Relaxed structures: CaAuAs

Films of CaAuAs with (11-20) faces were cut to different thicknesses. Each has the bulk's composition, and bare surfaces. Indices refer to the conventional cell of the ordered crystal (P-6m2). The in-plane lattice was held at the bulk's, and all atoms relaxed.

The (11-20) surface of CaAuAs (P-6m2), 6.5 Å film, relaxed in r2SCAN:
9
Lattice="4.139 0 0 0 7.5567 0 0 0 17.3314" pbc="T T F"
As 2.069 6.102 6.248
Ca 0 3.976 6.718
Au 2.069 0.987 6.776
As 2.069 2.719 8.666
Au 2.069 5.385 8.666
Ca 0 7.548 8.666
Au 2.069 0.987 10.555
Ca 0 3.976 10.613
As 2.069 6.102 11.083

The (11-20) surface of CaAuAs (P-6m2), 6.5 Å film, relaxed in PBEsol:
9
Lattice="4.0952 0 0 0 7.5022 0 0 0 17.3314" pbc="T T F"
As 2.048 6.066 6.259
Ca 0 3.928 6.733
Au 2.048 0.995 6.781
As 2.048 2.705 8.666
Au 2.048 5.335 8.666
Ca 0 7.492 8.666
Au 2.048 0.995 10.551
Ca 0 3.928 10.599
As 2.048 6.066 11.072

The (11-20) surface of CaAuAs (P-6m2), 10.8 Å film, relaxed in r2SCAN:
15
Lattice="4.139 0 0 0 7.5567 0 0 0 21.6628" pbc="T T F"
As 2.069 6.026 6.183
Ca 0 3.893 6.688
Au 2.069 0.868 6.752
As 2.069 2.626 8.586
Au 2.069 5.278 8.584
Ca 0 0.05 8.744
Au 2.069 1.39 10.831
Ca 0 3.893 10.831
As 2.069 6.354 10.831
Ca 0 0.05 12.919
As 2.069 2.626 13.077
Au 2.069 5.278 13.079
Au 2.069 0.868 14.911
Ca 0 3.893 14.975
As 2.069 6.026 15.48

The (11-20) surface of CaAuAs (P-6m2), 10.8 Å film, relaxed in PBEsol:
15
Lattice="4.0952 0 0 0 7.5022 0 0 0 21.6628" pbc="T T F"
As 2.048 6.005 6.203
Ca 0 3.827 6.725
Au 2.048 0.89 6.772
As 2.048 2.615 8.613
Au 2.048 5.23 8.593
Ca 0 0.049 8.768
Au 2.048 1.367 10.831
Ca 0 3.862 10.831
As 2.048 6.304 10.831
Ca 0 0.049 12.895
As 2.048 2.615 13.05
Au 2.048 5.23 13.07
Au 2.048 0.89 14.891
Ca 0 3.827 14.937
As 2.048 6.005 15.46

The (11-20) surface of CaAuAs (P-6m2), 15.2 Å film, relaxed in r2SCAN:
21
Lattice="4.139 0 0 0 7.5567 0 0 0 25.9942" pbc="T T F"
As 2.069 6.024 6.212
Au 2.069 0.881 6.708
Ca 0 3.891 6.663
As 2.069 2.61 8.552
Au 2.069 5.24 8.612
Ca 0 0.001 8.695
Au 2.069 1.345 10.764
Ca 0 3.844 10.783
As 2.069 6.343 10.848
Ca 0 0.053 12.997
As 2.069 2.539 12.997
Au 2.069 5.059 12.997
As 2.069 6.343 15.146
Au 2.069 1.345 15.23
Ca 0 3.844 15.211
Ca 0 0.001 17.3
As 2.069 2.61 17.443
Au 2.069 5.24 17.383
Au 2.069 0.881 19.286
Ca 0 3.891 19.331
As 2.069 6.024 19.782

The (11-20) surface of CaAuAs (P-6m2), 15.2 Å film, relaxed in PBEsol:
21
Lattice="4.0952 0 0 0 7.5022 0 0 0 25.9942" pbc="T T F"
As 2.048 5.995 6.241
Au 2.048 0.896 6.74
Ca 0 3.821 6.717
As 2.048 2.593 8.593
Au 2.048 5.194 8.627
Ca 0 0.007 8.734
Au 2.048 1.33 10.789
Ca 0 3.819 10.802
As 2.048 6.293 10.852
Ca 0 0.057 12.997
As 2.048 2.529 12.997
Au 2.048 5.039 12.997
As 2.048 6.293 15.143
Au 2.048 1.33 15.205
Ca 0 3.819 15.192
Ca 0 0.007 17.26
As 2.048 2.593 17.402
Au 2.048 5.194 17.367
Au 2.048 0.896 19.255
Ca 0 3.821 19.277
As 2.048 5.995 19.754

The (11-20) surface of CaAuAs (P-6m2), 19.5 Å film, relaxed in r2SCAN:
27
Lattice="4.139 0 0 0 7.5567 0 0 0 30.3256" pbc="T T F"
As 2.069 6.013 6.195
Ca 0 3.876 6.642
Au 2.069 0.87 6.68
As 2.069 2.598 8.52
Au 2.069 5.226 8.597
Ca 0 7.545 8.668
Au 2.069 1.33 10.73
Ca 0 3.838 10.768
As 2.069 6.33 10.836
Ca 0 0.042 12.973
As 2.069 2.538 12.951
Au 2.069 5.065 13.006
Au 2.069 1.32 15.163
Ca 0 3.815 15.163
As 2.069 6.338 15.163
Au 2.069 5.065 17.32
Ca 0 0.042 17.353
As 2.069 2.538 17.374
As 2.069 6.33 19.49
Au 2.069 1.33 19.596
Ca 0 3.838 19.557
Au 2.069 5.226 21.729
Ca 0 7.545 21.657
As 2.069 2.598 21.806
Au 2.069 0.87 23.646
Ca 0 3.876 23.683
As 2.069 6.013 24.13

The (11-20) surface of CaAuAs (P-6m2), 19.5 Å film, relaxed in PBEsol:
27
Lattice="4.0952 0 0 0 7.5022 0 0 0 30.3256" pbc="T T F"
As 2.048 5.982 6.238
Au 2.048 0.882 6.726
Ca 0 3.808 6.706
As 2.048 2.581 8.574
Au 2.048 5.179 8.627
Ca 0 7.493 8.72
Au 2.048 1.314 10.768
Ca 0 3.812 10.8
As 2.048 6.281 10.852
Ca 0 0.048 12.988
As 2.048 2.525 12.968
Au 2.048 5.038 13.015
Au 2.048 1.311 15.163
Ca 0 3.789 15.163
As 2.048 6.294 15.163
Ca 0 0.048 17.338
Au 2.048 5.038 17.311
As 2.048 2.525 17.358
Ca 0 3.812 19.525
As 2.048 6.281 19.474
Au 2.048 1.314 19.558
Ca 0 7.493 21.605
Au 2.048 5.179 21.698
As 2.048 2.581 21.751
Au 2.048 0.882 23.599
Ca 0 3.808 23.619
As 2.048 5.982 24.088
